Relaxed structures: Ta2VN3

In Ta2VN3, every V atom was replaced by Ti, Cr or Mo. Each began in the structure of Ta2VN3, and the atoms and the lattice relaxed within its symmetry.

Ta2TiN3 (P-6), held on the lattice of Ta2VN3, relaxed in PBEsol (GPAW):
{"group": "P-6", "cell": {"a": 5.087, "c": 2.823}, "sites": [["N", "3j", 0.0604, 0.3303, 0], ["Ta", "1d", "1/3", "2/3", 0.5], ["Ta", "1e", "2/3", "1/3", 0], ["Ti", "1b", 0, 0, 0.5]]}
